Relaxed structures: ScNbGe

Films of ScNbGe with (001) faces were cut to different thicknesses. Each has the bulk's composition, and bare surfaces. Indices refer to the conventional cell of the ordered crystal (I4/mmm). The in-plane lattice was held at the bulk's, and all atoms relaxed.

ScNbGe (I4/mmm), relaxed in r2SCAN+SOC:
{"group": "I4/mmm", "cell": {"a": 3.895, "c": 14.924}, "sites": [["Ge", "4e", 0, 0, 0.3645], ["Nb", "4c", 0, 0.5, 0], ["Sc", "4e", 0, 0, 0.1742]]}

The (001) surface of ScNbGe (I4/mmm), 7.4 Å film, relaxed in r2SCAN:
6
Lattice="3.8948 0 0 0 3.8948 0 0 0 18.1816" pbc="T T F"
Sc 1.947 1.947 6.585
Ge 0 0 7.043
Nb 1.947 0 9.091
Nb 0 1.947 9.091
Ge 0 0 11.138
Sc 1.947 1.947 11.597

The (001) surface of ScNbGe (I4/mmm), 7.4 Å film, relaxed in PBEsol:
6
Lattice="3.8533 0 0 0 3.8533 0 0 0 18.1816" pbc="T T F"
Sc 1.927 1.927 6.601
Ge 0 0 7.057
Nb 1.927 0 9.091
Nb 0 1.927 9.091
Ge 0 0 11.125
Sc 1.927 1.927 11.58

The (001) surface of ScNbGe (I4/mmm), 7.4 Å film, relaxed in r2SCAN+SOC:
6
Lattice="3.8954 0 0 0 3.8954 0 0 0 18.1816" pbc="T T F"
Sc 1.948 1.948 6.585
Ge 0 0 7.044
Nb 1.948 0 9.091
Nb 0 1.948 9.091
Ge 0 0 11.138
Sc 1.948 1.948 11.596

The (001) surface of ScNbGe (I4/mmm), 14.8 Å film, relaxed in r2SCAN:
12
Lattice="3.8948 0 0 0 3.8948 0 0 0 25.5862" pbc="T T F"
Sc 1.947 1.947 6.562
Ge 0 0 7.016
Nb 1.947 0 9.062
Nb 0 1.947 9.062
Ge 0 0 11.089
Sc 1.947 1.947 11.656
Sc 0 0 13.93
Ge 1.947 1.947 14.497
Nb 1.947 0 16.525
Nb 0 1.947 16.525
Ge 1.947 1.947 18.57
Sc 0 0 19.024

The (001) surface of ScNbGe (I4/mmm), 14.8 Å film, relaxed in PBEsol:
12
Lattice="3.8533 0 0 0 3.8533 0 0 0 25.5862" pbc="T T F"
Sc 1.927 1.927 6.609
Ge 0 0 7.061
Nb 1.927 0 9.091
Nb 0 1.927 9.091
Ge 0 0 11.108
Sc 1.927 1.927 11.675
Sc 0 0 13.911
Ge 1.927 1.927 14.478
Nb 1.927 0 16.495
Nb 0 1.927 16.495
Ge 1.927 1.927 18.525
Sc 0 0 18.977

The (001) surface of ScNbGe (I4/mmm), 14.8 Å film, relaxed in r2SCAN+SOC:
12
Lattice="3.8954 0 0 0 3.8954 0 0 0 25.5862" pbc="T T F"
Sc 1.948 1.948 6.563
Ge 0 0 7.018
Nb 1.948 0 9.063
Nb 0 1.948 9.063
Ge 0 0 11.089
Sc 1.948 1.948 11.656
Sc 0 0 13.93
Ge 1.948 1.948 14.497
Nb 1.948 0 16.523
Nb 0 1.948 16.523
Ge 1.948 1.948 18.568
Sc 0 0 19.023

The (001) surface of ScNbGe (I4/mmm), 22.2 Å film, relaxed in r2SCAN:
18
Lattice="3.8948 0 0 0 3.8948 0 0 0 32.9907" pbc="T T F"
Sc 1.947 1.947 6.533
Ge 0 0 6.989
Nb 1.947 0 9.033
Nb 0 1.947 9.033
Ge 0 0 11.059
Sc 1.947 1.947 11.628
Sc 0 0 13.895
Ge 1.947 1.947 14.471
Nb 1.947 0 16.495
Nb 0 1.947 16.495
Ge 1.947 1.947 18.52
Sc 0 0 19.096
Sc 1.947 1.947 21.363
Ge 0 0 21.932
Nb 1.947 0 23.958
Nb 0 1.947 23.958
Ge 0 0 26.002
Sc 1.947 1.947 26.458

The (001) surface of ScNbGe (I4/mmm), 22.2 Å film, relaxed in PBEsol:
18
Lattice="3.8533 0 0 0 3.8533 0 0 0 32.9907" pbc="T T F"
Sc 1.927 1.927 6.611
Ge 0 0 7.064
Nb 1.927 0 9.092
Nb 0 1.927 9.092
Ge 0 0 11.107
Sc 1.927 1.927 11.676
Sc 0 0 13.903
Ge 1.927 1.927 14.485
Nb 1.927 0 16.495
Nb 0 1.927 16.495
Ge 1.927 1.927 18.505
Sc 0 0 19.087
Sc 1.927 1.927 21.314
Ge 0 0 21.883
Nb 1.927 0 23.899
Nb 0 1.927 23.899
Ge 0 0 25.927
Sc 1.927 1.927 26.38

The (001) surface of ScNbGe (I4/mmm), 22.2 Å film, relaxed in r2SCAN+SOC:
18
Lattice="3.8954 0 0 0 3.8954 0 0 0 32.9907" pbc="T T F"
Sc 1.948 1.948 6.534
Ge 0 0 6.99
Nb 1.948 0 9.033
Nb 0 1.948 9.033
Ge 0 0 11.059
Sc 1.948 1.948 11.629
Sc 0 0 13.895
Ge 1.948 1.948 14.472
Nb 1.948 0 16.495
Nb 0 1.948 16.495
Ge 1.948 1.948 18.519
Sc 0 0 19.095
Sc 1.948 1.948 21.362
Ge 0 0 21.931
Nb 1.948 0 23.957
Nb 0 1.948 23.957
Ge 0 0 26
Sc 1.948 1.948 26.456
